SrCdSbBr (R-3m)

The starting structure is a calculated one from the Alexandria database (agm005216662).

Method
The geometry is from r2SCAN+D3(BJ) (VASP, 450 eV cutoff) under symmetry constraints. Values from the hybrid HSE06+D3(BJ) (VASP) and rev-vdW-DF2 (VASP) follow a separate relaxation.

Computing times, on virtual CPUs of a shared AMD EPYC server
Method | k-points | One run
r2SCAN+D3(BJ) (VASP) | 6×6×6 | 4.7 min on 1 CPU
rev-vdW-DF2 (VASP) | 6×6×6 | 3 min on 1 CPU
r2SCAN+D3(BJ) (VASP, second run) | 6×6×6 | 4 min on 2 CPUs
B1WC (VASP) | 3×3×3 | 95 s on 12 CPUs
HSE06+D3(BJ) (VASP) | 3×3×3 | 2.8 min on 12 CPUs
One run is the wall time to compute the 8-atom cell from scratch, at fixed geometry with those k-points, plus any analysis of its bands, orbitals and charges, which differs between methods. Semilocal runs correct the energies, forces and stresses of B1WC (VASP) and HSE06+D3(BJ) (VASP) for a coarse k-mesh, and a single run's time leaves them out.

Spin-orbit coupling is left out of the properties listed below, though the crystal holds Sb. The formation energy's elemental references include the Br2 molecule. HSE06+D3(BJ) (VASP): In tests on layered crystals, this functional made a layer's own lattice about 1% too small, and put the layers about 3% too close. The HSE06+D3(BJ) k-mesh is coarse, which can put its gap about 0.1 eV off.

Structure
{"space_group": "R-3m (No. 166, hexagonal axes)", "abc_angstrom": [4.733, 4.733, 39.354], "angles": [90, 90, 120], "sites": [["Br", "6c", 0, 0, 0.1982], ["Sr", "6c", 0, 0, 0.1001], ["Cd", "6c", 0, 0, 0.3073], ["Sb", "6c", 0, 0, 0.3829]]}

Sr has 4 Br at 3.06 to 3.86 and 3 Sb at 3.38 Å; Cd has 4 Sb at 2.89 to 2.97 Å.

Properties
Property | r2SCAN+D3(BJ) | HSE06+D3(BJ) | rev-vdW-DF2
Band gap (eV) | 0.70 | 1.13 | 0.25
Formation energy (eV/atom) | −1.361 | −1.321 | −1.203
Volume per atom (Å³) | 31.82 | 30.48 | 31.96
Bulk modulus (GPa) | 29 | n/a | 28
Harmonic-mean electron mass (m_e) | 0.115 | n/a | n/a
Harmonic-mean hole mass (m_e) | 0.29 | n/a | n/a

In r2SCAN+D3(BJ) the gap is nearly direct; the valence edge is mainly Sb p; the conduction edge is mainly Cd s and Sb s.

Stability
At 0 K, rev-vdW-DF2 finds no imaginary vibration at the zone centre.